Crystal record: InMo3 (Fm-3m)

This crystal was derived from Mo (Im-3m) by replacing 25% of the Mo by In in an ordered pattern.

Method
VASP relaxed the cell in PBE, with PBE PAW potentials (Mo_sv, In_d), a 450 eV cutoff, Gaussian smearing of 0.1 eV. A copy was also relaxed with the machine-learned potential PET-MAD-S 1.6.

Computing times, on virtual CPUs of a shared server
Method | k-points | One run
PBE (VASP) | 12×12×12 | 44 s on 1 CPU
PET-MAD-S 1.6 | n/a | under 1 s on 1 CPU
One run is the wall time to compute the 4-atom cell from scratch, at fixed geometry with those k-points, plus any analysis of its bands, orbitals and charges, which differs between methods.

A machine-learned potential finds that this structure, once disturbed, distorts and gains at least 67 meV per atom. The plasma energy is the unscreened one, from the bands' slopes on the Fermi surface, which was sampled on a fine grid of its own, and not on the k-mesh. It is not the plasmon's energy, which is shifted by transitions between bands. Among metals that have been measured, Drude fits to optical data mostly come within 10% of such values for simple and noble metals. They are up to about 40% lower for transition metals and their compounds, and lower still for strongly correlated ones. The product ρλ of resistivity and mean free path follows from the Fermi surface alone, which was sampled on a fine grid of its own, and not on the k-mesh. It assumes one mean free path λ for all electrons, and gives neither ρ nor λ by itself. The smaller it is, the less resistivity a thin film's or wire's surfaces add. As a guide to real films it is rough: among metals that have been measured, fits to resistivity against thickness match it for some, and are larger for most, at times tenfold.

Properties
Formation energy (eV/atom): PBE gives 0.389, PET-MAD-S 1.6 gives 0.339
Volume per atom (Å³): PBE gives 16.95, PET-MAD-S 1.6 gives 16.72
Drude plasma energy (mean over directions), in eV: PBE gives 4.56
Resistivity times mean free path, ρλ (mean over directions), in 10⁻¹⁶ Ω m²: PBE gives 10.65

It has no band gap in PBE, and the states at the Fermi level are mainly Mo d.

Stability
At 0 K, PBE finds no imaginary vibration at the zone centre. In PBE it is unstable against its elements.

Structure
The crystal is cubic, Fm-3m (No. 225), with a = 6.473 Å. Its sites are In 4a (0, 0, 0); Mo 8c (1/4, 1/4, 1/4), 4b (0, 0, 1/2).